Orthorhombic Na4Ni2O5 from first principles

The starting structure is that of Na4Mn2O5 (Fddd), with Mn replaced by Ni.

Method
VASP relaxed the atoms and the lattice in PBE+U, with PBE PAW potentials (O, Na_pv, Ni_pv), a 520 eV cutoff, Gaussian smearing of 0.05 eV, U = 6.2 eV on Ni d and 5×5×5 k-points along the computed cell's own vectors. r2SCAN was run once at that geometry, with no U, from the same starting spins. The spins are collinear and spin–orbit coupling is left out, so no moment has an orbital part. An atom's moment is the part within a sphere round it, so the atoms' moments needn't add up to the cell's. In a test, such moments on V to Ni lay typically 0.2 to 0.4 μB from measured ordered moments. In a test, a search of spin orders like the one below ended with antiparallel spins for three in four known antiferromagnets, and with parallel ones for seven in eight ferromagnets.

Computing times, on virtual CPUs of a shared Intel Xeon server
Method | k-points | Work | Runs | Total CPU time
PBE+U (VASP) | 5×5×5 | 1 cell of 22 atoms, relaxed | 14 | 13 h
r2SCAN (VASP) | 5×5×5 | 1 cell of 22 atoms, fixed geometry | 1 | 1.7 h
A total includes any relaxation, mostly from another method's geometry, and further runs for band edges, spin states, other properties or references, whose cells and meshes can differ.

The PBE+U formation energy is against the pure elements, each relaxed by the same method but with no U on Ni. It includes the fitted corrections of Wang et al. (2021) that the Materials Project uses: −0.687 eV for each O and −2.541 eV for each Ni. In a test on known compounds, such values lay typically 0.05 eV per atom from measured enthalpies, and over 0.18 in one case of ten. It doesn't show whether the crystal is stable against other compounds.

Structure
The crystal is orthorhombic (Fddd). Its 22-atom cell in POSCAR format:
Na4Ni2O5
1.0
2.8617 4.6935 0
-2.8617 4.6935 0
2.8617 0 9.7895
O Na Ni
10 8 4
Direct
0.25 0.25 0.5
0.1859 0.8141 0.6282
0.9348 0.5652 0.1303
0.5652 0.9348 0.8697
0.3152 0.6848 0.3697
0.6848 0.3152 0.6303
0.8141 0.1859 0.3718
0.0641 0.4359 0.8718
0 0 0
0.4359 0.0641 0.1282
0.8426 0.1569 0.8216
0.9141 0.5853 0.6784
0.1569 0.8426 0.1784
0.3359 0.6647 0.8216
0.4074 0.0931 0.6784
0.5853 0.9141 0.3216
0.0931 0.4074 0.3216
0.6647 0.3359 0.1784
0.4705 0.4705 0.5
0.2205 0.2205 0
0.7795 0.7795 0
0.0295 0.0295 0.5

Spin moments in μB, in the same order of atoms:
PBE+U: 0.00 0.00 0.00 0.00 0.00 0.00 0.00 0.00 0.00 0.00 0.00 0.00 0.00 0.00 0.00 0.00 0.00 0.00 1.13 1.13 −1.13 −1.13
r2SCAN: 0.00 0.00 0.00 0.00 0.00 0.00 0.00 0.00 0.00 0.00 0.00 0.00 0.00 0.00 0.00 0.00 0.00 0.00 0.70 0.70 −0.70 −0.70

Results
Property | Method and value
Net spin moment of the 22-atom cell | PBE+U gives 0.00 μB, r2SCAN gives 0.00 μB
Formation energy | PBE+U gives −1.364 eV/atom
Volume | PBE+U gives 11.95 Å³ per atom

In PBE+U the state given has antiparallel spins that cancel, and a gap at the computed k-points. Its spins started with sizes of 3 μB on Ni. The crystal was first relaxed from a start with parallel spins, and two other patterns of signs were then tried at that geometry. The lower lay 52 meV per atom of Ni below the first state, so it was relaxed in its turn and is the one given. The first had parallel spins, with a net moment of 4.00 μB for this cell. An order that wasn't tried may lie lower. The relaxation kept the symmetry of the atoms and their starting spins. Any distortions of under 0.02 Å were then averaged out.